Relaxed structures: PbGeSe3

Biaxial strain was applied to PbGeSe3 in the (0001) plane. Positive strain is tensile. Indices refer to the conventional cell of the ordered crystal (P3m1). The atoms and the rest of the lattice relaxed, so that the only stress is the imposed one.

PbGeSe3 (P3m1), -3% biaxial strain in the (0001) plane, relaxed in rVV10:
{"group": "P3m1", "cell": {"a": 3.882, "c": 9.836}, "sites": [["Ge", "1a", 0, 0, 0.2008], ["Pb", "1c", "2/3", "1/3", 0.7926], ["Se", "1a", 0, 0, 0.6177], ["Se", "1b", "1/3", "2/3", 0.0387], ["Se", "1c", "2/3", "1/3", 0.3503]]}

PbGeSe3 (P3m1), -1.5% biaxial strain in the (0001) plane, relaxed in rVV10:
{"group": "P3m1", "cell": {"a": 3.942, "c": 9.616}, "sites": [["Ge", "1a", 0, 0, 0.2011], ["Pb", "1c", "2/3", "1/3", 0.7956], ["Se", "1a", 0, 0, 0.6185], ["Se", "1b", "1/3", "2/3", 0.0331], ["Se", "1c", "2/3", "1/3", 0.3518]]}

PbGeSe3 (P3m1), +1.5% biaxial strain in the (0001) plane, relaxed in rVV10:
{"group": "P3m1", "cell": {"a": 4.062, "c": 9.264}, "sites": [["Ge", "1b", "1/3", "2/3", 0.7966], ["Pb", "1c", "2/3", "1/3", 0.2007], ["Se", "1a", 0, 0, 0.9758], ["Se", "1b", "1/3", "2/3", 0.3807], ["Se", "1c", "2/3", "1/3", 0.6462]]}

PbGeSe3 (P3m1), +3% biaxial strain in the (0001) plane, relaxed in rVV10:
{"group": "P3m1", "cell": {"a": 4.122, "c": 9.124}, "sites": [["Ge", "1b", "1/3", "2/3", 0.2049], ["Pb", "1c", "2/3", "1/3", 0.8003], ["Se", "1a", 0, 0, 0.021], ["Se", "1b", "1/3", "2/3", 0.6197], ["Se", "1c", "2/3", "1/3", 0.3541]]}

PbGeSe3 (P3m1), +3% biaxial strain in the (0001) plane, other dimensions held, relaxed in rVV10:
{"group": "P3m1", "cell": {"a": 4.122, "c": 9.433}, "sites": [["Ge", "1b", "1/3", "2/3", 0.2019], ["Pb", "1c", "2/3", "1/3", 0.7999], ["Se", "1a", 0, 0, 0.0242], ["Se", "1b", "1/3", "2/3", 0.6247], ["Se", "1c", "2/3", "1/3", 0.3492]]}
